Ge3HfF10 (Pmmm)

This crystal was modelled from Pb3TiF10 (Pmmm; itself made from BaYF5 by substitution) by replacing Ti by Hf, then replacing Pb by Ge.

How was it computed?
Structure relaxed by PBE in the program VASP. Also run on that structure: GLLB-SC (GPAW). Relaxed separately: the machine-learned potential SevenNet-0.

Computing times, on virtual CPUs of a shared server
Method | k-points | One run
PBE (VASP) | 7×4×3 | not given
GLLB-SC (GPAW) | 7×4×3 | 2.5 min on 2 CPUs
SevenNet-0 | n/a | under 1 s on 1 CPU
One run is the wall time to compute the 14-atom cell from scratch, at fixed geometry with those k-points, plus any analysis of its bands, orbitals and charges, which differs between methods.

A machine-learned potential finds that this structure, once disturbed, distorts and gains at least 229 meV per atom.

Where are the atoms?
The crystal is orthorhombic, Pmmm (No. 47), with a = 3.684 Å, b = 6.550 Å, c = 7.236 Å. Its sites are F 4u (0, 0.188, 0.231), 2o (1/2, 0.174, 0), 1e (0, 1/2, 0), 2p (1/2, 0.235, 1/2), 1g (0, 1/2, 1/2); Hf 1a (0, 0, 0); Ge 2t (1/2, 1/2, 0.274), 1c (0, 0, 1/2). Hf has 8 F at 2.08 to 2.17 Å.

What is known of its stability?
At 0 K, SevenNet-0 finds it unstable, with imaginary vibration at the zone centre (down to 278i cm⁻¹).

What does the calculation predict?
Property | Method and value
Band gap (eV) | PBE gives 2.71, GLLB-SC gives 5.10
Formation energy (eV/atom) | PBE gives −2.435, SevenNet-0 gives −2.396
Volume per atom (Å³) | PBE gives 12.47, SevenNet-0 gives 12.33
Harmonic-mean electron mass (m_e) | PBE gives 0.538, GLLB-SC gives 0.637
Harmonic-mean hole mass (m_e) | PBE gives 1.85

In PBE the gap is indirect; the valence edge is mainly F p and Ge s; the conduction edge is mainly Ge p.